Relaxed structures: Sc2Cd3SnO8

A uniaxial stress strained Sc2Cd3SnO8 along [001]. Positive strain is tensile. Indices refer to the conventional cell of the ordered crystal (Cm). The atoms and the rest of the lattice relaxed, so that the only stress is the imposed one.

Sc2Cd3SnO8 (Cm), relaxed in PBEsol (VASP):
{"group": "Cm", "cell": {"a": 18.347, "b": 3.355, "c": 6.359, "beta": 98.37}, "sites": [["Cd", "2a", 0.1779, 0, 0.4012], ["Cd", "2a", 0.3315, 0, 0.1276], ["Cd", "2a", 0.3504, 0.5, 0.635], ["O", "2a", 0.0468, 0, 0.3289], ["O", "2a", 0.0651, 0.5, 0.8878], ["O", "2a", 0.1452, 0.5, 0.584], ["O", "2a", 0.1867, 0, 0.0662], ["O", "2a", 0.2866, 0.5, 0.903], ["O", "2a", 0.2998, 0, 0.4405], ["O", "2a", 0.4388, 0, 0.0415], ["O", "2a", 0.4684, 0.5, 0.6456], ["Sc", "2a", 0.0018, 0, 0.0075], ["Sc", "2a", 0.0252, 0.5, 0.5359], ["Sn", "2a", 0.1759, 0.5, 0.8954]]}

Sc2Cd3SnO8 (Cm), +1% uniaxial strain along [001], relaxed in r2SCAN (VASP):
{"group": "Cm", "cell": {"a": 18.363, "b": 3.351, "c": 6.443, "beta": 98.76}, "sites": [["Cd", "2a", 0.1775, 0, 0.4001], ["Cd", "2a", 0.3318, 0, 0.1326], ["Cd", "2a", 0.35, 0.5, 0.6414], ["O", "2a", 0.0466, 0, 0.3254], ["O", "2a", 0.0657, 0.5, 0.8886], ["O", "2a", 0.1463, 0.5, 0.5887], ["O", "2a", 0.1863, 0, 0.0664], ["O", "2a", 0.2862, 0.5, 0.9062], ["O", "2a", 0.3001, 0, 0.4419], ["O", "2a", 0.437, 0, 0.0306], ["O", "2a", 0.4687, 0.5, 0.6419], ["Sc", "2a", 0.0021, 0, 0.004], ["Sc", "2a", 0.0256, 0.5, 0.5349], ["Sn", "2a", 0.1761, 0.5, 0.8972]]}

Sc2Cd3SnO8 (Cm), +1% uniaxial strain along [001], relaxed in PBEsol (VASP):
{"group": "Cm", "cell": {"a": 18.278, "b": 3.343, "c": 6.423, "beta": 98.32}, "sites": [["Cd", "2a", 0.15, 0, 0.3653], ["Cd", "2a", 0.1687, 0.5, 0.8714], ["Cd", "2a", 0.3229, 0.5, 0.6007], ["O", "2a", 0.0314, 0, 0.3542], ["O", "2a", 0.0616, 0.5, 0.9613], ["O", "2a", 0.2003, 0.5, 0.5611], ["O", "2a", 0.2128, 0, 0.0975], ["O", "2a", 0.313, 0.5, 0.9331], ["O", "2a", 0.3545, 0, 0.4138], ["O", "2a", 0.4348, 0, 0.1118], ["O", "2a", 0.4536, 0.5, 0.6716], ["Sc", "2a", 0.4747, 0, 0.4619], ["Sc", "2a", 0.498, 0.5, 0.9915], ["Sn", "2a", 0.3238, 0, 0.1048]]}

Sc2Cd3SnO8 (Cm), +2% uniaxial strain along [001], relaxed in r2SCAN (VASP):
{"group": "Cm", "cell": {"a": 18.296, "b": 3.34, "c": 6.506, "beta": 98.6}, "sites": [["Cd", "2a", 0.1768, 0, 0.3983], ["Cd", "2a", 0.3315, 0, 0.1321], ["Cd", "2a", 0.3496, 0.5, 0.6397], ["O", "2a", 0.0464, 0, 0.3257], ["O", "2a", 0.0658, 0.5, 0.8894], ["O", "2a", 0.1466, 0.5, 0.5906], ["O", "2a", 0.1867, 0, 0.0667], ["O", "2a", 0.2867, 0.5, 0.9047], ["O", "2a", 0.3, 0, 0.4397], ["O", "2a", 0.4369, 0, 0.0309], ["O", "2a", 0.4689, 0.5, 0.6429], ["Sc", "2a", 0.0022, 0, 0.0059], ["Sc", "2a", 0.0257, 0.5, 0.537], ["Sn", "2a", 0.1763, 0.5, 0.8965]]}

Sc2Cd3SnO8 (Cm), +2% uniaxial strain along [001], relaxed in PBEsol (VASP):
{"group": "Cm", "cell": {"a": 18.21, "b": 3.331, "c": 6.486, "beta": 98.23}, "sites": [["Cd", "2a", 0.1504, 0, 0.3663], ["Cd", "2a", 0.1689, 0.5, 0.8712], ["Cd", "2a", 0.3236, 0.5, 0.6024], ["O", "2a", 0.0312, 0, 0.3539], ["O", "2a", 0.0617, 0.5, 0.9623], ["O", "2a", 0.2005, 0.5, 0.563], ["O", "2a", 0.2123, 0, 0.0985], ["O", "2a", 0.3127, 0.5, 0.9326], ["O", "2a", 0.3542, 0, 0.4118], ["O", "2a", 0.4348, 0, 0.1113], ["O", "2a", 0.4539, 0.5, 0.6717], ["Sc", "2a", 0.4746, 0, 0.4599], ["Sc", "2a", 0.4978, 0.5, 0.9898], ["Sn", "2a", 0.3235, 0, 0.1053]]}

Sc2Cd3SnO8 (Cm), +3% uniaxial strain along [001], relaxed in r2SCAN (VASP):
{"group": "Cm", "cell": {"a": 18.23, "b": 3.329, "c": 6.57, "beta": 98.4}, "sites": [["Cd", "2a", 0.1762, 0, 0.3967], ["Cd", "2a", 0.3309, 0, 0.1311], ["Cd", "2a", 0.349, 0.5, 0.6374], ["O", "2a", 0.0464, 0, 0.3263], ["O", "2a", 0.0658, 0.5, 0.8901], ["O", "2a", 0.1468, 0.5, 0.5924], ["O", "2a", 0.187, 0, 0.0667], ["O", "2a", 0.2872, 0.5, 0.9029], ["O", "2a", 0.2998, 0, 0.4373], ["O", "2a", 0.4371, 0, 0.0324], ["O", "2a", 0.469, 0.5, 0.6437], ["Sc", "2a", 0.0025, 0, 0.0082], ["Sc", "2a", 0.0258, 0.5, 0.5389], ["Sn", "2a", 0.1765, 0.5, 0.8958]]}

Sc2Cd3SnO8 (Cm), +3% uniaxial strain along [001], relaxed in PBEsol (VASP):
{"group": "Cm", "cell": {"a": 18.143, "b": 3.32, "c": 6.549, "beta": 98.06}, "sites": [["Cd", "2a", 0.1758, 0, 0.3961], ["Cd", "2a", 0.3307, 0, 0.128], ["Cd", "2a", 0.3491, 0.5, 0.6317], ["O", "2a", 0.0461, 0, 0.3286], ["O", "2a", 0.0652, 0.5, 0.8893], ["O", "2a", 0.1461, 0.5, 0.5902], ["O", "2a", 0.1875, 0, 0.0675], ["O", "2a", 0.2882, 0.5, 0.8999], ["O", "2a", 0.2993, 0, 0.4346], ["O", "2a", 0.4384, 0, 0.0387], ["O", "2a", 0.4689, 0.5, 0.6463], ["Sc", "2a", 0.0026, 0, 0.0128], ["Sc", "2a", 0.0255, 0.5, 0.5421], ["Sn", "2a", 0.1767, 0.5, 0.8942]]}

Sc2Cd3SnO8 (Cm), +3% uniaxial strain along [001], other dimensions held, relaxed in r2SCAN (VASP):
{"group": "Cm", "cell": {"a": 18.443, "b": 3.364, "c": 6.571, "beta": 99.01}, "sites": [["Cd", "2a", 0.1762, 0, 0.3979], ["Cd", "2a", 0.3314, 0, 0.129], ["Cd", "2a", 0.3489, 0.5, 0.6364], ["O", "2a", 0.0465, 0, 0.3277], ["O", "2a", 0.0661, 0.5, 0.8902], ["O", "2a", 0.1466, 0.5, 0.592], ["O", "2a", 0.187, 0, 0.0656], ["O", "2a", 0.2865, 0.5, 0.9032], ["O", "2a", 0.2997, 0, 0.4365], ["O", "2a", 0.4376, 0, 0.0327], ["O", "2a", 0.4689, 0.5, 0.6434], ["Sc", "2a", 0.0023, 0, 0.0081], ["Sc", "2a", 0.0259, 0.5, 0.5404], ["Sn", "2a", 0.1764, 0.5, 0.8968]]}

Sc2Cd3SnO8 (Cm), +3% uniaxial strain along [001], other dimensions held, relaxed in PBEsol (VASP):
{"group": "Cm", "cell": {"a": 18.359, "b": 3.355, "c": 6.55, "beta": 98.62}, "sites": [["Cd", "2a", 0.1759, 0, 0.3973], ["Cd", "2a", 0.3311, 0, 0.1259], ["Cd", "2a", 0.3489, 0.5, 0.6307], ["O", "2a", 0.0463, 0, 0.3301], ["O", "2a", 0.0655, 0.5, 0.8892], ["O", "2a", 0.1458, 0.5, 0.5897], ["O", "2a", 0.1875, 0, 0.0664], ["O", "2a", 0.2875, 0.5, 0.9002], ["O", "2a", 0.2993, 0, 0.4339], ["O", "2a", 0.4389, 0, 0.0392], ["O", "2a", 0.4687, 0.5, 0.6456], ["Sc", "2a", 0.0024, 0, 0.013], ["Sc", "2a", 0.0256, 0.5, 0.5437], ["Sn", "2a", 0.1765, 0.5, 0.8951]]}
